Relaxed structures: Sc3In2N5

In Sc3In2N5, every In atom was replaced by Al, Ga or Y. Each began in the structure of Sc3In2N5, and the atoms and the lattice relaxed within its symmetry.

Sc3Ga2N5 (R-3m), relaxed in PBE (VASP):
{"group": "R-3m", "cell": {"a": 3.153, "c": 37.713}, "sites": [["Ga", "6c", 0, 0, 0.3993], ["N", "3b", 0, 0, 0.5], ["N", "6c", 0, 0, 0.0977], ["N", "6c", 0, 0, 0.2992], ["Sc", "3a", 0, 0, 0], ["Sc", "6c", 0, 0, 0.2016]]}

Sc3Y2N5 (R-3m), relaxed in PBE (VASP):
{"group": "R-3m", "cell": {"a": 3.309, "c": 40.492}, "sites": [["N", "3b", 0, 0, 0.5], ["N", "6c", 0, 0, 0.1031], ["N", "6c", 0, 0, 0.3015], ["Sc", "3a", 0, 0, 0], ["Sc", "6c", 0, 0, 0.1984], ["Y", "6c", 0, 0, 0.4008]]}

Sc3Y2N5 (R-3m), held on the lattice of Sc3In2N5, relaxed in PBE (VASP):
{"group": "R-3m", "cell": {"a": 3.267, "c": 39.379}, "sites": [["N", "3b", 0, 0, 0.5], ["N", "6c", 0, 0, 0.1033], ["N", "6c", 0, 0, 0.3016], ["Sc", "3a", 0, 0, 0], ["Sc", "6c", 0, 0, 0.1983], ["Y", "6c", 0, 0, 0.4009]]}
